Relaxed structures: WS2

Biaxial strain was applied to a sheet of WS2 in its plane. Positive strain is tensile. Only the atoms relaxed in the strained cells.

A sheet of WS2, -2% biaxial strain in its plane, relaxed in PBEsol (GPAW):
3
Lattice="3.0828 0 0 -1.5414 2.6697 0 0 0 16.1497" pbc="T T F"
S 0 1.78 6.483
W 1.541 0.89 8.075
S 0 1.78 9.667

A sheet of WS2, -1% biaxial strain in its plane, relaxed in PBEsol (GPAW):
3
Lattice="3.1142 0 0 -1.5571 2.697 0 0 0 16.1497" pbc="T T F"
S 0 1.798 6.495
W 1.557 0.899 8.075
S 0 1.798 9.655

A sheet of WS2, +1% biaxial strain in its plane, relaxed in PBEsol (GPAW):
3
Lattice="3.1771 0 0 -1.5886 2.7515 0 0 0 16.1497" pbc="T T F"
S 0 1.834 6.518
W 1.589 0.917 8.075
S 0 1.834 9.632

A sheet of WS2, +2% biaxial strain in its plane, relaxed in PBEsol (GPAW):
3
Lattice="3.2086 0 0 -1.6043 2.7787 0 0 0 16.1497" pbc="T T F"
S 0 1.852 6.529
W 1.604 0.926 8.075
S 0 1.852 9.621
